Crystal record: In6AlGaSe8 (Amm2)

In6AlGaSe8 was derived from In3GaTe4 (Cmcm; itself made from InTe by substitution) by replacing 50% of the Ga by Al in an ordered pattern, then replacing Te by Se.

VASP relaxed the cell in r2SCAN, with PBE PAW potentials (Al, Ga_d, Se, In_d), a 450 eV cutoff, Gaussian smearing of 0.1 eV. That geometry also served for the hybrid HSE06@PBE (GPAW). A copy was also relaxed with PBE (VASP).

Computing times, on virtual CPUs of a shared server
Method | k-points | One run
r2SCAN (VASP) | 5×5×3 | not given
r2SCAN (GPAW) | 5×5×3 | 18 min on 8 CPUs
PBE (VASP) | 5×5×3 | not given
rSCAN (VASP) | 5×5×3 | not given
HSE06@PBE (GPAW) | 3×3×2 | 3.5 min on 6 CPUs
One run is the wall time to compute the 16-atom cell from scratch, at fixed geometry with those k-points, plus any analysis of its bands, orbitals and charges, which differs between methods.

The HSE06@PBE k-mesh misses a band edge, which was reached by a step of 0.17 eV along the r2SCAN bands.

The crystal is orthorhombic (Amm2). Its primitive cell in extended XYZ format, in Å:
16
Lattice="5.9587 -3.2662 0 5.9587 3.2662 0 0 0 11.631" pbc="T T T"
Al 5.959 -3.24 2.908
Ga 5.959 3.254 8.723
In 9.387 -0.018 11.63
In 2.53 -0.018 11.63
In 5.959 0.056 2.908
In 2.53 -0.018 5.816
In 9.387 -0.018 5.816
In 5.959 -0.048 8.723
Se 5.959 -1.753 4.808
Se 4.049 1.827 2.908
Se 7.868 1.827 2.908
Se 5.959 -1.753 1.008
Se 5.959 1.747 10.637
Se 4.034 -1.797 8.723
Se 7.884 -1.797 8.723
Se 5.959 1.747 6.809

Property | Method and value
Band gap (eV) | r2SCAN gives 0.64, HSE06@PBE gives 0.85, PBE gives 0.51
Formation energy (eV/atom) | r2SCAN gives −0.638, PBE gives −0.525
Volume per atom (Å³) | r2SCAN gives 28.30, PBE gives 29.37
Harmonic-mean electron mass (m_e) | r2SCAN gives 0.436, PBE gives 0.465

In r2SCAN the gap is indirect; the valence edge is mainly Se p and In s; the conduction edge is mainly In p.

At 0 K, the machine-learned potential MACE-MPA-0 finds a vibration that is very soft or unstable.